Relaxed structures: Fe2Ni

Films of Fe2Ni with (110) faces were cut to different thicknesses. Each has the bulk's composition, and bare surfaces. Indices refer to the conventional cell of the ordered crystal (Cmme). On the cubic axes of the simpler crystal in which Fe and Ni aren't told apart, (110) is of the type {211}. The in-plane lattice was held at the bulk's, and all atoms relaxed.

The (110) surface of Fe2Ni (Cmme), 3.5 Å film, spin-polarized, relaxed in PBEsol (Quantum ESPRESSO) (doubtful: the cell's symmetry or starting geometry may have kept it from a lower structure):
9
Lattice="11.6989 0 0 0 2.413 0 0 0 15.3012" pbc="T T F"
Ni 4.886 1.158 6.526
Fe 1.026 0.848 6.579
Fe 8.701 0.805 6.596
Fe 3.057 2.348 7.651
Ni 6.715 2.348 7.651
Fe 10.708 2.348 7.651
Fe 1.026 1.435 8.722
Fe 8.701 1.478 8.705
Ni 4.886 1.124 8.775

The (110) surface of Fe2Ni (Cmme), 4.6 Å film, spin-polarized, relaxed in PBEsol (Quantum ESPRESSO) (doubtful: the cells may differ in a second way, such as a distortion that only some of them made, so their differences needn't come from the stated change):
12
Lattice="11.6989 0 0 0 2.413 0 0 0 16.4518" pbc="T T F"
Fe 0.895 0.831 6.496
Fe 8.786 0.815 6.689
Ni 4.883 0.79 6.856
Ni 6.861 1.993 7.478
Fe 2.876 2.176 7.5
Fe 10.726 2.328 7.657
Fe 0.973 1.52 8.795
Fe 8.823 1.672 8.952
Ni 4.837 1.855 8.974
Ni 6.815 0.644 9.596
Fe 2.913 0.62 9.763
Fe 10.804 0.604 9.956

The (110) surface of Fe2Ni (Cmme), 5.8 Å film, spin-polarized, relaxed in PBEsol (Quantum ESPRESSO) (doubtful: the cell's symmetry or starting geometry may have kept it from a lower structure):
15
Lattice="11.6989 0 0 0 2.413 0 0 0 17.6024" pbc="T T F"
Ni 4.889 1.182 6.519
Fe 0.988 0.874 6.556
Fe 8.742 0.905 6.556
Ni 6.767 0.026 7.527
Fe 10.693 2.285 7.612
Fe 3.021 2.362 7.576
Fe 1.026 1.5 8.801
Ni 4.926 1.5 8.801
Fe 8.653 1.5 8.801
Fe 3.021 0.638 10.026
Fe 10.693 0.715 9.99
Ni 6.767 0.561 10.075
Fe 0.988 2.126 11.047
Fe 8.742 2.095 11.047
Ni 4.889 1.817 11.084
